Computed properties of PdPtGeSi (Cm)

PdPtGeSi was derived from Ni2GeSi (Cm; itself made from NiSi by substitution) by replacing Ni by Pd, then replacing 50% of the Pd by Pt in an ordered pattern.

Structure relaxed by LDA in a DFT program. Relaxed separately: the machine-learned potential MACE-MPA-0.

Computing times, on virtual CPUs of a shared Intel Xeon (Granite Rapids) server
Method | k-points | One run
LDA | 5×5×5 | 5.7 min on 1 CPU
r2SCAN | 5×5×5 | 7 min on 1 CPU
MACE-MPA-0 | n/a | under 1 s on 1 CPU
One run is the wall time to compute the 16-atom cell from scratch, at fixed geometry with those k-points, plus any analysis of its bands, orbitals and charges, which differs between methods.

The density of states is a broadened average over interpolated bands, and can be 20% or more from the value at the Fermi level itself.

The crystal is monoclinic (Cm). Its primitive cell in fractional coordinates:
a, b, c = 7, 7, 5.593 Å; α, β, γ = 90.13°, 90.13°, 61.59°
Si 0.3346 0.3346 0.1865
Si 0.1678 0.6655 0.8196
Si 0.6655 0.1678 0.8196
Si 0.6681 0.6681 0.681
Pt 0.0294 0.5356 0.503
Pt 0.5279 0.5279 0.9889
Pt 0.5356 0.0294 0.503
Pt 0.025 0.025 0.9979
Pd 0.4674 0.4674 0.5038
Pd 0.9775 0.4683 0.9954
Pd 0.9688 0.9688 0.5115
Pd 0.4683 0.9775 0.9954
Ge 0.1676 0.1676 0.68
Ge 0.3334 0.8312 0.3148
Ge 0.8321 0.8321 0.1848
Ge 0.8312 0.3334 0.3148

At 0 K, MACE-MPA-0 finds no imaginary vibration in a supercell of 32 atoms. Its LDA energy of mixing from Pd2GeSi and Pt2GeSi in the Cm structure is −15 meV/atom.

Property | LDA | MACE-MPA-0
Formation energy (eV/atom) | −0.608 | −0.550
Volume per atom (Å³) | 15.07 | 15.79
Bulk modulus (GPa) | n/a | 146
Density of states within 0.4 eV of E_F (states/eV per atom) | 0.27 | n/a

It has no band gap in LDA.